Relaxed structures: Ti15In6Bi2As

In Ti15In6Bi2As, every In atom was replaced by Al or Cd. Each began in the structure of Ti15In6Bi2As, and the atoms and the lattice relaxed within its symmetry.

Ti15In6Bi2As (Fmmm), relaxed in HSE06:
{"group": "Fmmm", "cell": {"a": 5.87, "b": 16.824, "c": 17.643}, "sites": [["As", "4b", 0, 0, 0.5], ["Bi", "8i", 0, 0, 0.1708], ["In", "8h", 0, 0.2472, 0], ["In", "16m", 0, 0.2495, 0.3352], ["Ti", "4a", 0, 0, 0], ["Ti", "8i", 0, 0, 0.3427], ["Ti", "16k", 0.25, 0.1248, 0.25], ["Ti", "32p", 0.2427, 0.1177, 0.4197]]}

Ti15Al6Bi2As (Fmmm), relaxed in PBEsol:
{"group": "Fmmm", "cell": {"a": 5.667, "b": 16.415, "c": 17.0}, "sites": [["Al", "8h", 0, 0.2479, 0], ["Al", "16m", 0, 0.2492, 0.3362], ["As", "4b", 0, 0, 0.5], ["Bi", "8i", 0, 0, 0.1726], ["Ti", "4a", 0, 0, 0], ["Ti", "8i", 0, 0, 0.3442], ["Ti", "16k", 0.25, 0.1355, 0.25], ["Ti", "32p", 0.2452, 0.1278, 0.419]]}

Ti15Al6Bi2As (Fmmm), relaxed in HSE06:
{"group": "Fmmm", "cell": {"a": 5.7, "b": 16.476, "c": 17.115}, "sites": [["Al", "8h", 0, 0.2482, 0], ["Al", "16m", 0, 0.2491, 0.3359], ["As", "4b", 0, 0, 0.5], ["Bi", "8i", 0, 0, 0.1727], ["Ti", "4a", 0, 0, 0], ["Ti", "8i", 0, 0, 0.3445], ["Ti", "16k", 0.25, 0.1356, 0.25], ["Ti", "32p", 0.2459, 0.1277, 0.4188]]}

Ti15Cd6Bi2As (Fmmm), relaxed in PBEsol:
{"group": "Fmmm", "cell": {"a": 5.732, "b": 17.098, "c": 17.137}, "sites": [["As", "4b", 0, 0, 0.5], ["Bi", "8i", 0, 0, 0.1723], ["Cd", "8h", 0, 0.2486, 0], ["Cd", "16m", 0, 0.2498, 0.1649], ["Ti", "4a", 0, 0, 0], ["Ti", "8i", 0, 0, 0.3434], ["Ti", "16k", 0.25, 0.1243, 0.25], ["Ti", "32p", 0.2436, 0.1159, 0.42]]}

Ti15Cd6Bi2As (Fmmm), relaxed in HSE06:
{"group": "Fmmm", "cell": {"a": 5.736, "b": 17.264, "c": 17.453}, "sites": [["As", "4b", 0, 0, 0.5], ["Bi", "8h", 0, 0.1726, 0], ["Cd", "8i", 0, 0, 0.2492], ["Cd", "16m", 0, 0.1654, 0.2496], ["Ti", "4a", 0, 0, 0], ["Ti", "8h", 0, 0.155, 0.5], ["Ti", "16j", 0.25, 0.25, 0.1229], ["Ti", "32p", 0.2444, 0.0802, 0.3854]]}

Ti15Al6Bi2As (Fmmm), held on the lattice of Ti15In6Bi2As, relaxed in r2SCAN:
{"group": "Fmmm", "cell": {"a": 5.903, "b": 16.812, "c": 17.694}, "sites": [["Al", "8h", 0, 0.248, 0], ["Al", "16m", 0, 0.2492, 0.3362], ["As", "4b", 0, 0, 0.5], ["Bi", "8i", 0, 0, 0.1718], ["Ti", "4a", 0, 0, 0], ["Ti", "8i", 0, 0, 0.344], ["Ti", "16k", 0.25, 0.1361, 0.25], ["Ti", "32p", 0.2452, 0.1287, 0.419]]}

Ti15Al6Bi2As (Fmmm), held on the lattice of Ti15In6Bi2As, relaxed in PBEsol:
{"group": "Fmmm", "cell": {"a": 5.869, "b": 16.54, "c": 17.584}, "sites": [["Al", "8h", 0, 0.2476, 0], ["Al", "16m", 0, 0.2492, 0.3368], ["As", "4b", 0, 0, 0.5], ["Bi", "8i", 0, 0, 0.1726], ["Ti", "4a", 0, 0, 0], ["Ti", "8i", 0, 0, 0.3441], ["Ti", "16k", 0.25, 0.1361, 0.25], ["Ti", "32p", 0.2442, 0.1272, 0.4194]]}

Ti15Al6Bi2As (Fmmm), held on the lattice of Ti15In6Bi2As, relaxed in HSE06:
{"group": "Fmmm", "cell": {"a": 5.871, "b": 16.827, "c": 17.636}, "sites": [["Al", "8h", 0, 0.2483, 0], ["Al", "16m", 0, 0.2492, 0.3361], ["As", "4b", 0, 0, 0.5], ["Bi", "8i", 0, 0, 0.1729], ["Ti", "4a", 0, 0, 0], ["Ti", "8i", 0, 0, 0.3454], ["Ti", "16k", 0.25, 0.1358, 0.25], ["Ti", "32p", 0.2452, 0.1271, 0.419]]}
